Crystal record: Cd4Zn2Se5Te (Cm)

The starting structure is that of CdSe (P6_3mc), with 1/6 of the Se replaced by Te and 1/3 of the Cd replaced by Zn in one ordered arrangement.

We optimised the atoms and lattice with plane-wave HSE06 in our DFT code, keeping the symmetry. We then ran r2SCAN-L (VASP) on the result. For comparison we relaxed it with r2SCAN (our DFT code) and the machine-learned potential PET-OMat-S.

Computing times, on virtual CPUs of a shared AMD EPYC server
Method | k-points | One run
HSE06 (our DFT code) | 4×4×2 | 2.2 min on 2 CPUs
r2SCAN (our DFT code) | 6×6×3 | 2 min on 2 CPUs
r2SCAN-L (VASP) | 6×6×3 | not given
GLLB-SC (GPAW) | 6×6×3 | not given
RS-DDH (VASP) | 3×3×2 | not given
PET-OMat-S | n/a | under 1 s on 1 CPU
One run is the wall time to compute the 12-atom cell from scratch, at fixed geometry with those k-points, plus any analysis of its bands, orbitals and charges, which differs between methods. One run of RS-DDH (VASP) leaves out the run for its permittivity. Semilocal runs correct the energies, forces and stresses of HSE06 (our DFT code) for a coarse k-mesh, and a single run's time leaves them out.

Spin-orbit coupling is left out of the properties listed below, though the crystal holds Te. r2SCAN-L is an orbital-free form of r2SCAN, which takes the density's Laplacian in place of the kinetic energy density. r2SCAN-L typically makes a semiconductor's gap 0.8 eV too narrow. The HSE06 k-mesh is coarse, which can put its gap about 0.05 eV off.

The crystal is monoclinic (Cm). Its primitive cell in POSCAR format:
Cd4Zn2Se5Te
1.0
0 -4.2844 0
-7.9385 2.1422 0.0087
2.7131 0 -9.8706
Zn Se Cd Te
2 5 4 1
Direct
0.3869 0.7738 0.2664
0.7751 0.5502 0.5567
0.8428 0.6855 0.805
0.2406 0.4812 0.1038
0.5088 0.0176 0.1553
0.1901 0.3801 0.4945
0.5712 0.1423 0.7688
0.7251 0.4502 0.9473
0.4415 0.8831 0.8863
0.1117 0.2234 0.2289
0.0606 0.1213 0.614
0.8974 0.7947 0.4213

At 0 K, HSE06 finds no imaginary vibration at the zone centre.

Property | HSE06 | r2SCAN | PET-OMat-S | r2SCAN-L
Band gap (eV) | 1.54 | 1.12 | n/a | 0.93
Formation energy (eV/atom) | −0.754 | −0.736 | −0.608 | n/a
Volume per atom (Å³) | 27.97 | 27.72 | 28.74 | n/a
Bulk modulus (GPa) | n/a | n/a | 45 | n/a
Harmonic-mean electron mass (m_e) | n/a | 0.105 | n/a | 0.098
Harmonic-mean hole mass (m_e) | n/a | 0.28 | n/a | 0.27

In HSE06 the gap is direct. LDA in the program Quantum ESPRESSO disagrees on the band gap, giving 0.33 eV.